Relaxed structures: ZnSe

In ZnSe, every Zn atom was replaced by Mg or Cd. Each began in the structure of ZnSe, and the atoms and the lattice relaxed within its symmetry.

ZnSe (P42/mnm), relaxed in r2SCAN+D3(BJ)-ATM (our DFT code):
{"group": "P4_2/mnm", "cell": {"a": 6.853, "c": 4.02}, "sites": [["Se", "4g", 0.1879, 0.8121, 0], ["Zn", "4f", 0.1734, 0.1734, 0]]}

ZnSe (P42/mnm), relaxed in OFR2 (VASP):
{"group": "P4_2/mnm", "cell": {"a": 6.836, "c": 4.01}, "sites": [["Se", "4g", 0.188, 0.812, 0], ["Zn", "4f", 0.1728, 0.1728, 0]]}

ZnSe (P42/mnm), relaxed in optB88-vdW (SIESTA):
{"group": "P4_2/mnm", "cell": {"a": 6.999, "c": 4.122}, "sites": [["Se", "4g", 0.1862, 0.8138, 0], ["Zn", "4f", 0.1754, 0.1754, 0]]}

MgSe (P42/mnm), relaxed in optB88-vdW (SIESTA):
{"group": "P4_2/mnm", "cell": {"a": 7.2, "c": 4.342}, "sites": [["Mg", "4f", 0.1738, 0.1738, 0], ["Se", "4g", 0.1897, 0.8103, 0]]}

CdSe (P42/mnm), relaxed in PBEsol+D3(BJ) (GPAW):
{"group": "P4_2/mnm", "cell": {"a": 7.278, "c": 4.309}, "sites": [["Cd", "4f", 0.1779, 0.1779, 0], ["Se", "4g", 0.1847, 0.8153, 0]]}

CdSe (P42/mnm), relaxed in r2SCAN+D3(BJ)-ATM (our DFT code):
{"group": "P4_2/mnm", "cell": {"a": 7.401, "c": 4.369}, "sites": [["Cd", "4f", 0.1768, 0.1768, 0], ["Se", "4g", 0.1854, 0.8146, 0]]}

CdSe (P42/mnm), relaxed in OFR2 (VASP):
{"group": "P4_2/mnm", "cell": {"a": 7.397, "c": 4.346}, "sites": [["Cd", "4f", 0.1774, 0.1774, 0], ["Se", "4g", 0.184, 0.816, 0]]}

CdSe (P42/mnm), relaxed in optB88-vdW (SIESTA):
{"group": "P4_2/mnm", "cell": {"a": 7.503, "c": 4.433}, "sites": [["Cd", "4f", 0.179, 0.179, 0], ["Se", "4g", 0.1831, 0.8169, 0]]}
